Relaxed structures: SrPdCuGe2

Films of SrPdCuGe2 with (100) faces were cut to different thicknesses. Each has the bulk's composition, and bare surfaces. The in-plane lattice was held at the bulk's, and all atoms relaxed.

The (100) surface of SrPdCuGe2 (I-4m2), 4.3 Å film, relaxed in r2SCAN:
10
Lattice="10.2195 0 0 0 4.3363 0 0 0 15.1512" pbc="T T F"
Ge 1.18 2.168 6.139
Cu 2.255 0 6.549
Sr 5.361 2.168 6.481
Ge 8.882 2.168 6.592
Pd 7.87 0 7.136
Pd 2.76 2.168 8.015
Ge 3.772 0 8.56
Cu 7.365 2.168 8.602
Sr 0.252 0 8.67
Ge 6.29 0 9.012

The (100) surface of SrPdCuGe2 (I-4m2), 4.3 Å film, relaxed in PBEsol:
10
Lattice="10.1557 0 0 0 4.2985 0 0 0 15.1512" pbc="T T F"
Ge 1.193 2.149 6.138
Sr 5.302 2.149 6.51
Cu 2.261 0 6.572
Ge 8.825 2.149 6.551
Pd 7.808 0 7.103
Pd 2.73 2.149 8.048
Sr 0.224 0 8.641
Ge 3.747 0 8.601
Cu 7.339 2.149 8.58
Ge 6.271 0 9.013

The (100) surface of SrPdCuGe2 (I-4m2), 6.5 Å film, relaxed in r2SCAN:
15
Lattice="10.2195 0 0 0 4.3363 0 0 0 17.3025" pbc="T T F"
Ge 8.861 2.168 6.313
Ge 1.339 2.168 6.449
Sr 5.204 2.168 6.452
Pd 7.792 0 6.671
Cu 2.375 0 6.783
Ge 3.869 0 8.651
Ge 6.4 0 8.651
Sr 10.137 0 8.651
Pd 2.573 2.168 8.651
Cu 7.637 2.168 8.651
Cu 2.375 0 10.52
Pd 7.792 0 10.631
Ge 1.339 2.168 10.853
Sr 5.204 2.168 10.851
Ge 8.861 2.168 10.989

The (100) surface of SrPdCuGe2 (I-4m2), 6.5 Å film, relaxed in PBEsol:
15
Lattice="10.1557 0 0 0 4.2985 0 0 0 17.3025" pbc="T T F"
Ge 8.812 2.149 6.33
Ge 1.34 2.149 6.435
Sr 5.164 2.149 6.47
Pd 7.738 0 6.689
Cu 2.372 0 6.781
Ge 3.835 0 8.651
Ge 6.344 0 8.651
Sr 10.081 0 8.651
Pd 2.54 2.149 8.651
Cu 7.591 2.149 8.651
Cu 2.372 0 10.521
Pd 7.738 0 10.613
Sr 5.164 2.149 10.832
Ge 1.34 2.149 10.868
Ge 8.812 2.149 10.972

The (100) surface of SrPdCuGe2 (I-4m2), 8.6 Å film, relaxed in r2SCAN:
20
Lattice="10.2195 0 0 0 4.3363 0 0 0 19.4537" pbc="T T F"
Ge 1.287 2.168 6.296
Ge 8.874 2.168 6.298
Sr 5.235 2.168 6.521
Cu 2.355 0 6.739
Pd 7.801 0 6.746
Pd 2.559 2.168 8.44
Sr 10.181 0 8.62
Cu 7.659 2.168 8.551
Ge 3.819 0 8.698
Ge 6.437 0 8.787
Ge 1.327 2.168 10.667
Sr 5.071 2.168 10.833
Ge 8.928 2.168 10.756
Cu 2.55 0 10.902
Pd 7.669 0 11.014
Pd 2.691 2.168 12.708
Cu 7.465 2.168 12.714
Sr 0.125 0 12.933
Ge 3.764 0 13.156
Ge 6.397 0 13.158

The (100) surface of SrPdCuGe2 (I-4m2), 8.6 Å film, relaxed in PBEsol:
20
Lattice="10.1557 0 0 0 4.2985 0 0 0 19.4537" pbc="T T F"
Ge 1.293 2.149 6.295
Ge 8.818 2.149 6.303
Sr 5.192 2.149 6.558
Cu 2.357 0 6.756
Pd 7.735 0 6.756
Pd 2.543 2.149 8.437
Cu 7.616 2.149 8.538
Sr 10.118 0 8.616
Ge 3.783 0 8.743
Ge 6.401 0 8.81
Ge 1.323 2.149 10.643
Ge 8.861 2.149 10.71
Sr 5.04 2.149 10.838
Cu 2.538 0 10.916
Pd 7.62 0 11.016
Pd 2.658 2.149 12.697
Cu 7.435 2.149 12.698
Sr 0.114 0 12.896
Ge 3.74 0 13.151
Ge 6.37 0 13.159
